Tetragonal KNa5Au2O2 from first principles

This crystal was derived from K3AuO (Pm-3m) by replacing 83.3% of the K by Na in an ordered pattern.

VASP relaxed the cell in PBEsol, with PBE PAW potentials (O, Na_pv, K_sv, Au), a 520 eV cutoff, Gaussian smearing of 0.02 eV. That geometry also served for r2SCAN (VASP). A copy was also relaxed with the machine-learned potential MACE-MPA-0.

Computing times, on virtual CPUs of a shared server
Method | k-points | One run
PBEsol (VASP) | 4×4×4 | 2 min on 1 CPU
r2SCAN (VASP) | 4×4×4 | 6.3 min on 1 CPU
MACE-MPA-0 | n/a | under 1 s on 1 CPU
One run is the wall time to compute the 10-atom cell from scratch, at fixed geometry with those k-points, plus any analysis of its bands, orbitals and charges, which differs between methods.

The crystal is tetragonal (I4/mmm). Its primitive cell in POSCAR format:
KNa5Au2O2
1.0
0 -4.8763 -4.56
-4.56 4.8763 0
4.56 0 -4.56
O Na K Au
2 5 1 2
Direct
0.2649 0.7351 0.2351
0.7351 0.2649 0.7649
0.5 0 0
0 0.5 0.5
0.5 0 0.5
0 0.5 0
0.5 0.5 0
0 0 0.5
0 0 0
0.5 0.5 0.5

Band gap (eV): PBEsol gives 0.89, r2SCAN gives 1.20
Formation energy (eV/atom): PBEsol gives −0.751, MACE-MPA-0 gives −0.855
Volume per atom (Å³): PBEsol gives 20.28, MACE-MPA-0 gives 21.74
Bulk modulus (GPa): PBEsol gives 32, MACE-MPA-0 gives 33
Harmonic-mean electron mass (m_e): PBEsol gives 0.261, r2SCAN gives 0.298
Shear modulus (GPa): PBEsol gives 19, MACE-MPA-0 gives 20

In PBEsol the gap is nearly direct in this ordered cell; the valence edge is mainly O p; the conduction edge is mainly Na s and Au p.

At 0 K, PBEsol finds no imaginary vibration at the zone centre.